Mg5ZnSi2O10 (C2/m)

This crystal was modelled from Cd3SiO5 (P4/nmm) by replacing Cd by Zn, then replacing 83.3% of the Zn by Mg in an ordered pattern.

Structure relaxed by PBE in the program VASP. Relaxed separately: the machine-learned potential SevenNet-l3i5.

Computing times, on virtual CPUs of a shared server
Method | k-points | One run
PBE (VASP) | 3×3×4 | 2.3 min on 1 CPU
SevenNet-l3i5 | n/a | 2.1 s on 1 CPU
One run is the wall time to compute the 18-atom cell from scratch, at fixed geometry with those k-points, plus any analysis of its bands, orbitals and charges, which differs between methods.

A machine-learned potential finds that this structure, once disturbed, distorts and gains at least 13 meV per atom.

Property | PBE | SevenNet-l3i5
Band gap (eV) | 3.10 | n/a
Formation energy (eV/atom) | −2.602 | −2.577
Volume per atom (Å³) | 10.77 | 10.79
Bulk modulus (GPa) | n/a | 139
Harmonic-mean electron mass (m_e) | 0.369 | n/a
Harmonic-mean hole mass (m_e) | 3.66 | n/a

In PBE the gap is indirect; the valence edge is mainly O p; the conduction edge is mainly O s and Zn s.

At 0 K, SevenNet-l3i5 finds it unstable, with imaginary vibration at the zone centre (down to 124i cm⁻¹).

The crystal is monoclinic (C2/m). Its primitive cell in extended XYZ format, in Å:
18
Lattice="-6.4745 0.0322 -0.0034 0.0322 -6.4745 0.0034 0.0025 -0.0025 4.624" pbc="T T T"
O -6.408 -3.256 1.601
O -3.253 -6.41 3.023
O -1.917 -3.247 3.623
O -4.495 -3.212 3.604
O -6.449 -1.272 3.619
O 0.024 -5.201 3.608
O -3.245 -1.919 1.001
O -1.27 -6.451 1.005
O -3.21 -4.497 1.02
O -5.198 0.021 1.016
Si -0.002 -0.002 0
Si -3.22 -3.22 0
Mg -6.444 -3.22 4.259
Mg -3.217 -6.446 0.365
Mg -1.593 -4.849 2.314
Mg -4.847 -1.596 2.31
Mg -4.83 -4.833 2.312
Zn -1.609 -1.612 2.312

Zn has 6 O at 2.12 to 2.47 Å; Si has 4 O at 1.63 to 1.64 Å.